Relaxed structures: Nb2O5

In Nb2O5, every Nb atom was replaced by V or Ta. Each began in the structure of Nb2O5, and the atoms and the lattice relaxed within its symmetry.

V2O5 (C2/c), relaxed in PBE (GPAW):
{"group": "C2/c", "cell": {"a": 11.974, "b": 4.713, "c": 5.446, "beta": 103.42}, "sites": [["O", "4e", 0, 0.1187, 0.75], ["O", "8f", 0.1107, 0.4404, 0.488], ["O", "8f", 0.2037, 0.0653, 0.1325], ["V", "8f", 0.1419, 0.24, 0.7408]]}
